Relaxed structures: LiFeAs2O7

In LiFeAs2O7, one As atom in 6 was replaced by Si or Bi. All runs used one cell of 33 atoms, in which the atoms and the lattice relaxed.

LiFeAs2O7 (C2), spin-polarized, relaxed in PBEsol (VASP):
{"group": "C2", "cell": {"a": 6.664, "b": 8.336, "c": 4.789, "beta": 104.01}, "sites": [["As", "4c", 0.2205, 0.2851, 0.4075], ["Fe", "2a", 0, 0.6196, 0], ["Li", "2a", 0, 0.9982, 0], ["O", "2b", 0, 0.2039, 0.5], ["O", "4c", 0.1005, 0.8054, 0.2732], ["O", "4c", 0.1701, 0.4682, 0.2546], ["O", "4c", 0.2486, 0.1389, 0.1712]]}

LiFeAs2O7 (C2), spin-polarized, relaxed in r2SCAN (VASP):
{"group": "C2", "cell": {"a": 6.686, "b": 8.301, "c": 4.771, "beta": 104.18}, "sites": [["As", "4c", 0.2172, 0.2846, 0.4079], ["Fe", "2a", 0, 0.6211, 0], ["Li", "2a", 0, 0.998, 0], ["O", "2b", 0, 0.2037, 0.5], ["O", "4c", 0.1049, 0.8053, 0.2749], ["O", "4c", 0.1671, 0.4665, 0.257], ["O", "4c", 0.2484, 0.1407, 0.172]]}

Si substituting for As in LiFeAs2O7 (C2), 1 in 6, spin-polarized, relaxed in PBEsol (VASP):
33
Lattice="5.4864 0.0539 4.5586 4.5072 -4.1741 -4.6772 4.4839 4.012 -4.553" pbc="T T T"
O 7.523 -1.793 -5.879
O 10.206 -0.435 -5.711
O 6.357 1.018 -5.32
Li 8.195 -0.037 -4.873
Fe 11.065 0.892 -4.561
O 5.937 -3.006 -3.898
O 9.288 1.236 -3.856
O 8.282 -1.69 -3.491
O 5.094 -0.299 -3.404
O 4.837 2.481 -3.356
O 11.784 -0.293 -3.255
As 5.45 -1.827 -2.792
As 12.045 -1.88 -2.748
Si 8.739 2.276 -2.744
O 7.258 1.684 -2.276
O 10.528 -2.561 -2.17
O 3.96 -2.512 -2.126
As 8.897 -1.863 -1.895
As 2.353 -1.794 -1.882
As 5.673 2.267 -1.887
O 6.452 -1.644 -1.417
O 9.655 2.437 -1.403
O 9 -0.322 -1.199
O 2.456 -0.245 -1.164
O 8.468 -3.124 -0.826
O 5.22 0.999 -0.818
Li 6.93 -0.036 -0.284
Fe 9.939 1.036 -0.102
Fe 3.399 0.945 0.011
O 8.032 1.229 0.716
O 7.17 -1.547 1.134
O 4.003 -0.229 1.178
Li 5.695 0.036 4.286

Si substituting for As in LiFeAs2O7 (C2), 1 in 6, spin-polarized, relaxed in r2SCAN (VASP):
33
Lattice="5.5024 0.0549 4.5284 4.5239 -4.1497 -4.6518 4.5158 4.0235 -4.5448" pbc="T T T"
O 7.532 -1.758 -5.858
O 10.257 -0.405 -5.707
O 6.4 1.063 -5.32
Li 8.213 -0.03 -4.82
Fe 11.103 0.942 -4.562
O 5.97 -2.985 -3.879
O 9.316 1.262 -3.846
O 8.325 -1.672 -3.459
O 5.134 -0.308 -3.413
O 11.842 -0.284 -3.275
O 4.872 2.485 -3.336
As 5.463 -1.816 -2.788
As 12.101 -1.846 -2.757
Si 8.764 2.297 -2.747
O 7.282 1.717 -2.294
O 3.967 -2.507 -2.183
O 10.594 -2.526 -2.197
As 2.396 -1.793 -1.881
As 8.991 -1.845 -1.9
As 5.716 2.282 -1.886
O 6.409 -1.621 -1.403
O 9.657 2.462 -1.403
O 2.532 -0.262 -1.169
O 9.063 -0.313 -1.225
O 8.511 -3.059 -0.833
O 5.248 1.037 -0.825
Li 6.928 -0.027 -0.273
Fe 9.985 1.057 -0.124
Fe 3.415 0.949 0.008
O 8.075 1.232 0.71
O 7.18 -1.527 1.146
O 4.031 -0.214 1.189
Li 5.664 0.018 4.317

Bi substituting for As in LiFeAs2O7 (C2), 1 in 6, spin-polarized, relaxed in PBEsol (VASP):
33
Lattice="5.5515 0.0151 4.7551 4.457 -4.0291 -4.7159 4.5385 4.1948 -4.7863" pbc="T T T"
Li 8.681 0.274 -9.132
O 11.045 -0.245 -6.25
O 7.265 -1.477 -5.962
O 6.421 1.334 -5.498
Fe 11.29 1.05 -4.919
Li 7.585 0.044 -4.612
Fe 4.509 1.155 -4.649
O 9.465 0.882 -4.303
O 5.939 -2.975 -3.892
O 5.272 -0.26 -3.624
O 12.223 -0.1 -3.584
O 8.017 -1.471 -3.338
O 4.754 2.597 -3.269
As 5.495 -1.732 -2.807
As 12.228 -1.608 -2.795
Bi 9.113 2.219 -2.814
O 7.173 1.394 -2.657
O 10.545 -2.213 -2.608
O 3.854 -2.431 -2.539
As 9.059 -1.497 -1.985
As 5.86 2.314 -1.995
As 2.366 -1.742 -1.886
O 9.417 0.108 -1.485
O 6.168 -1.532 -1.261
O 2.658 -0.177 -1.34
O 9.659 2.752 -0.955
O 8.625 -2.526 -0.705
O 5.241 1.399 -0.714
Fe 3.348 1.022 0.004
Li 6.321 0.208 0.415
O 8.176 1.133 0.863
O 4.291 -0.193 1.026
O 6.839 -1.637 1.499

Bi substituting for As in LiFeAs2O7 (C2), 1 in 6, spin-polarized, relaxed in r2SCAN (VASP):
33
Lattice="5.5603 0.005 4.7213 4.4771 -4.0157 -4.6891 4.5562 4.1945 -4.7735" pbc="T T T"
Li 8.724 0.271 -9.097
O 11.092 -0.241 -6.234
O 7.301 -1.462 -5.956
O 6.437 1.34 -5.489
Fe 11.331 1.068 -4.906
Li 7.584 0.048 -4.571
Fe 4.512 1.161 -4.626
O 9.476 0.902 -4.301
O 5.955 -2.941 -3.873
O 5.281 -0.266 -3.593
O 12.238 -0.115 -3.574
O 8.089 -1.466 -3.326
O 4.823 2.6 -3.276
As 5.471 -1.729 -2.796
As 12.235 -1.605 -2.79
Bi 9.133 2.23 -2.829
O 10.586 -2.207 -2.57
O 7.21 1.41 -2.646
O 3.855 -2.422 -2.521
As 9.102 -1.501 -1.978
As 5.898 2.318 -1.999
As 2.374 -1.748 -1.875
O 9.455 0.086 -1.487
O 6.173 -1.538 -1.278
O 2.678 -0.207 -1.328
O 9.664 2.75 -0.985
O 8.656 -2.516 -0.71
O 5.267 1.412 -0.739
Fe 3.354 1.032 0.001
Li 6.316 0.183 0.37
O 8.194 1.144 0.852
O 4.355 -0.19 1.025
O 6.866 -1.652 1.491
